Crystal record: EuRhGe (P213)

The starting structure is that of BaPtGe (P213), with Ba replaced by Eu, and Pt replaced by Rh.

Method
VASP relaxed the atoms and the lattice in PBE+U, with PBE PAW potentials (Ge_d, Rh_pv, Eu), a 520 eV cutoff, Gaussian smearing of 0.1 eV, U = 6 eV on Eu f and 4×4×4 k-points along the computed cell's own vectors. The spins are collinear and spin–orbit coupling is left out, so no moment has an orbital part. An atom's moment is the part within a sphere round it, so the atoms' moments needn't add up to the cell's. In a test, a search of spin orders like the one below ended with antiparallel spins for three in four known antiferromagnets, and with parallel ones for seven in eight ferromagnets.

Computing times, on virtual CPUs of a shared Intel Xeon server
Method | k-points | Work | Runs | Total CPU time
PBE+U (VASP) | 4×4×4 | 1 cell of 12 atoms, relaxed | 6 | 45 h
A total includes any relaxation, mostly from another method's geometry, and further runs for band edges, spin states, other properties or references, whose cells and meshes can differ.

The PBE+U formation energy is against the pure elements, each relaxed by the same method, and has no fitted corrections. In a test on known compounds, such values lay typically 0.05 eV per atom from measured enthalpies, and over 0.18 in one case of ten. It doesn't show whether the crystal is stable against other compounds.

Results
Net spin moment of the 12-atom cell: PBE+U gives 28.58 μB
Formation energy: PBE+U gives −0.641 eV/atom
Volume: PBE+U gives 23.87 Å³ per atom

In PBE+U the state given has parallel spins, and no gap or one of under 0.1 eV. Its spins started with sizes of 7 μB on Eu. The crystal was first relaxed from a start with parallel spins, and two other patterns of signs were then tried at that geometry. The first state is the one given. The nearest other had antiparallel spins that cancel, and lay within 1 meV per atom of Eu of it, above or below. So small a difference leaves the true order open. The relaxation kept the symmetry of the atoms and their starting spins. Any distortions of under 0.02 Å were then averaged out.

Structure
The crystal is cubic (P213). Its 12-atom cell in extended XYZ format, in Å:
12
Lattice="6.5919 0 0 0 6.5919 0 0 0 6.5919" pbc="T T T"
Ge 2.238 4.353 1.057
Ge 1.057 2.238 4.353
Ge 4.353 1.057 2.238
Ge 5.534 5.534 5.534
Rh 2.751 2.751 2.751
Rh 0.545 3.841 6.047
Rh 6.047 0.545 3.841
Rh 3.841 6.047 0.545
Eu 0.949 0.949 0.949
Eu 4.245 2.347 5.643
Eu 2.347 5.643 4.245
Eu 5.643 4.245 2.347

Spin moments in μB, in the same order of atoms:
PBE+U: 0.00 0.00 0.00 0.00 −0.02 −0.02 −0.02 −0.02 6.74 6.74 6.74 6.74